Relaxed structures: Si2GeN4

A uniaxial stress strained Si2GeN4 along [010]. Positive strain is tensile. Indices refer to the conventional cell of the ordered crystal (P1). On the hexagonal axes of the simpler crystal in which Ge and Si aren't told apart, [010] is of the type <11-20>. The atoms and the rest of the lattice relaxed, so that the only stress is the imposed one.

Si2GeN4 (P1), relaxed in PBEsol:
28
Lattice="3.9497 0.0369 -6.8797 -7.8981 0 0.0002 -0.0272 5.7356 -0.0308" pbc="T T T"
N 1.427 4.237 -6.824
N -3.98 5.718 -6.794
N -1.112 5.525 -6.579
Si -0.258 4.024 -6.313
Si 2.258 5.715 -6.296
Si -2.62 5.68 -5.714
Ge -3.613 2.805 -5.201
N -2.621 1.343 -4.685
N -2.701 4.292 -4.684
N -0.108 3.685 -4.617
N 2.182 5.637 -4.562
N -5.152 2.63 -4.234
Ge 1.575 3.995 -3.966
Si -1.427 4.022 -3.53
Si -5.317 1.14 -3.373
Si -2.342 1.153 -2.977
N -1.261 5.569 -2.714
N -3.937 0.808 -2.381
N -1.763 2.722 -2.389
N -6.565 1.411 -2.184
N -6.657 4.214 -2.178
Ge 0.289 5.708 -1.726
Si -6.547 2.832 -1.183
Ge -4.199 1.108 -0.587
Si -1.681 2.818 -0.633
N -5.043 2.737 -0.306
N -2.431 1.341 -0.069
N -0.02 2.815 -0.124

Si2GeN4 (P1), -0.5% uniaxial strain along [010], relaxed in PBEsol:
28
Lattice="3.9297 0.035 -6.8901 -7.8586 0.0036 -0.0001 -0.0297 5.7413 -0.0308" pbc="T T T"
N 1.419 4.24 -6.834
N -3.96 5.727 -6.805
N -1.108 5.526 -6.589
Si -0.26 4.024 -6.319
Si 2.241 5.72 -6.305
Si -2.609 5.687 -5.719
Ge -3.593 2.807 -5.214
N -2.603 1.346 -4.691
N -2.697 4.3 -4.687
N -0.112 3.688 -4.622
N 2.165 5.644 -4.571
N -5.128 2.634 -4.244
Ge 1.568 4.001 -3.971
Si -1.425 4.029 -3.532
Si -5.295 1.146 -3.382
Si -2.328 1.157 -2.983
N -1.257 5.575 -2.717
N -3.92 0.808 -2.386
N -1.757 2.727 -2.391
N -6.538 1.419 -2.19
N -6.619 4.223 -2.182
Ge 0.288 5.712 -1.725
Si -6.514 2.838 -1.188
Ge -4.182 1.106 -0.592
Si -1.676 2.822 -0.635
N -5.018 2.737 -0.304
N -2.419 1.343 -0.07
N -0.018 2.819 -0.124

Si2GeN4 (P1), -0.5% uniaxial strain along [010], relaxed in r2SCAN:
28
Lattice="3.9215 0.0337 -6.8742 -7.8413 0.0021 0.0004 -0.0285 5.7283 -0.0291" pbc="T T T"
N 1.421 4.228 -6.821
N -3.95 5.708 -6.788
N -1.099 5.513 -6.568
Si -0.252 4.013 -6.306
Si 2.24 5.704 -6.286
Si -2.601 5.671 -5.707
Ge -3.588 2.799 -5.199
N -2.599 1.339 -4.686
N -2.693 4.287 -4.68
N -0.11 3.684 -4.611
N 2.159 5.632 -4.556
N -5.115 2.629 -4.225
Ge 1.564 3.993 -3.952
Si -1.427 4.019 -3.528
Si -5.288 1.143 -3.37
Si -2.324 1.153 -2.984
N -1.254 5.562 -2.715
N -3.911 0.811 -2.381
N -1.756 2.719 -2.387
N -6.528 1.412 -2.182
N -6.602 4.21 -2.169
Ge 0.286 5.696 -1.72
Si -6.498 2.828 -1.182
Ge -4.165 1.103 -0.587
Si -1.67 2.813 -0.635
N -5.002 2.731 -0.305
N -2.41 1.339 -0.062
N -0.017 2.81 -0.123

Si2GeN4 (P1), +0.5% uniaxial strain along [010], relaxed in PBEsol:
28
Lattice="3.9698 0.0387 -6.8692 -7.9375 -0.0036 0.0006 -0.0248 5.73 -0.0308" pbc="T T T"
N 1.435 4.234 -6.814
N -3.999 5.71 -6.784
N -1.115 5.523 -6.568
Si -0.256 4.024 -6.306
Si 2.274 5.709 -6.288
Si -2.631 5.673 -5.71
Ge -3.634 2.802 -5.189
N -2.64 1.341 -4.678
N -2.706 4.283 -4.68
N -0.105 3.683 -4.611
N 2.198 5.63 -4.553
N -5.175 2.626 -4.225
Ge 1.581 3.989 -3.961
Si -1.429 4.016 -3.528
Si -5.339 1.134 -3.364
Si -2.356 1.149 -2.971
N -1.265 5.564 -2.712
N -3.953 0.807 -2.376
N -1.769 2.716 -2.386
N -6.593 1.403 -2.178
N -6.695 4.206 -2.174
Ge 0.289 5.704 -1.728
Si -6.58 2.825 -1.177
Ge -4.216 1.109 -0.582
Si -1.686 2.815 -0.631
N -5.068 2.736 -0.307
N -2.443 1.339 -0.068
N -0.021 2.811 -0.124

Si2GeN4 (P1), +0.5% uniaxial strain along [010], relaxed in r2SCAN:
28
Lattice="3.9613 0.0374 -6.8541 -7.9201 -0.0045 0.0008 -0.024 5.7174 -0.0293" pbc="T T T"
N 1.437 4.223 -6.802
N -3.989 5.692 -6.768
N -1.107 5.511 -6.548
Si -0.249 4.013 -6.294
Si 2.272 5.694 -6.269
Si -2.624 5.658 -5.698
Ge -3.63 2.794 -5.176
N -2.635 1.334 -4.674
N -2.703 4.271 -4.673
N -0.104 3.68 -4.6
N 2.192 5.618 -4.539
N -5.163 2.622 -4.206
Ge 1.577 3.982 -3.944
Si -1.431 4.007 -3.524
Si -5.332 1.132 -3.352
Si -2.352 1.146 -2.973
N -1.262 5.552 -2.71
N -3.945 0.81 -2.37
N -1.768 2.709 -2.383
N -6.582 1.397 -2.17
N -6.678 4.194 -2.162
Ge 0.287 5.688 -1.723
Si -6.564 2.815 -1.172
Ge -4.2 1.106 -0.577
Si -1.681 2.806 -0.631
N -5.052 2.731 -0.308
N -2.434 1.336 -0.06
N -0.02 2.801 -0.123

Si2GeN4 (P1), +1% uniaxial strain along [010], relaxed in PBEsol:
28
Lattice="3.9898 0.0406 -6.8586 -7.977 -0.0072 0.0008 -0.0223 5.7247 -0.0309" pbc="T T T"
N 1.444 4.231 -6.804
N -4.019 5.702 -6.773
N -1.119 5.522 -6.557
Si -0.254 4.024 -6.3
Si 2.29 5.705 -6.279
Si -2.642 5.667 -5.705
Ge -3.655 2.8 -5.177
N -2.658 1.338 -4.672
N -2.712 4.275 -4.676
N -0.101 3.68 -4.605
N 2.215 5.623 -4.544
N -5.199 2.622 -4.215
Ge 1.588 3.984 -3.957
Si -1.431 4.01 -3.526
Si -5.362 1.128 -3.355
Si -2.369 1.146 -2.965
N -1.269 5.559 -2.71
N -3.97 0.806 -2.37
N -1.775 2.711 -2.384
N -6.62 1.395 -2.171
N -6.733 4.198 -2.17
Ge 0.29 5.7 -1.729
Si -6.613 2.819 -1.172
Ge -4.234 1.111 -0.576
Si -1.692 2.811 -0.629
N -5.093 2.736 -0.309
N -2.454 1.337 -0.067
N -0.022 2.807 -0.124

Si2GeN4 (P1), +1% uniaxial strain along [010], relaxed in r2SCAN:
28
Lattice="3.9812 0.0391 -6.8439 -7.9595 -0.0077 0.001 -0.0218 5.7122 -0.0294" pbc="T T T"
N 1.445 4.22 -6.792
N -4.009 5.684 -6.758
N -1.111 5.51 -6.538
Si -0.248 4.014 -6.288
Si 2.288 5.689 -6.261
Si -2.635 5.652 -5.694
Ge -3.65 2.792 -5.164
N -2.653 1.332 -4.667
N -2.709 4.263 -4.669
N -0.1 3.678 -4.594
N 2.208 5.611 -4.53
N -5.187 2.618 -4.197
Ge 1.583 3.976 -3.94
Si -1.434 4.001 -3.522
Si -5.355 1.126 -3.343
Si -2.365 1.143 -2.968
N -1.266 5.547 -2.708
N -3.961 0.81 -2.365
N -1.774 2.705 -2.381
N -6.609 1.389 -2.164
N -6.716 4.186 -2.159
Ge 0.287 5.685 -1.725
Si -6.597 2.809 -1.167
Ge -4.217 1.108 -0.572
Si -1.686 2.802 -0.629
N -5.077 2.73 -0.309
N -2.445 1.334 -0.059
N -0.022 2.797 -0.123

Si2GeN4 (P1), +1% uniaxial strain along [010], other dimensions held, relaxed in PBEsol:
28
Lattice="3.9892 0.0369 -6.8796 -7.977 0 0.0002 -0.0275 5.7356 -0.0308" pbc="T T T"
N 1.441 4.235 -6.821
N -4.023 5.715 -6.795
N -1.123 5.533 -6.577
Si -0.258 4.032 -6.318
Si 2.285 5.713 -6.296
Si -2.647 5.679 -5.722
Ge -3.658 2.806 -5.195
N -2.663 1.34 -4.685
N -2.715 4.284 -4.693
N -0.106 3.693 -4.619
N 2.21 5.634 -4.558
N -5.203 2.634 -4.228
Ge 1.584 3.992 -3.968
Si -1.436 4.021 -3.537
Si -5.364 1.138 -3.366
Si -2.37 1.151 -2.976
N -1.275 5.572 -2.719
N -3.972 0.816 -2.378
N -1.777 2.72 -2.392
N -6.62 1.402 -2.176
N -6.741 4.208 -2.179
Ge 0.284 5.708 -1.732
Si -6.614 2.829 -1.177
Ge -4.235 1.116 -0.581
Si -1.694 2.817 -0.633
N -5.094 2.745 -0.31
N -2.454 1.339 -0.071
N -0.023 2.811 -0.124

Si2GeN4 (P1), +1% uniaxial strain along [010], other dimensions held, relaxed in r2SCAN:
28
Lattice="3.9808 0.0356 -6.8641 -7.9595 -0.0013 0.0006 -0.0265 5.7228 -0.0292" pbc="T T T"
N 1.443 4.224 -6.809
N -4.013 5.696 -6.778
N -1.115 5.52 -6.557
Si -0.251 4.021 -6.305
Si 2.283 5.697 -6.278
Si -2.64 5.663 -5.71
Ge -3.653 2.797 -5.181
N -2.658 1.333 -4.68
N -2.712 4.271 -4.685
N -0.105 3.689 -4.608
N 2.204 5.622 -4.544
N -5.19 2.629 -4.209
Ge 1.581 3.984 -3.95
Si -1.438 4.012 -3.533
Si -5.357 1.135 -3.354
Si -2.366 1.148 -2.978
N -1.272 5.559 -2.717
N -3.963 0.819 -2.373
N -1.776 2.713 -2.388
N -6.61 1.396 -2.169
N -6.723 4.196 -2.166
Ge 0.283 5.692 -1.728
Si -6.599 2.818 -1.171
Ge -4.219 1.113 -0.576
Si -1.688 2.808 -0.632
N -5.078 2.739 -0.31
N -2.445 1.336 -0.063
N -0.023 2.802 -0.123
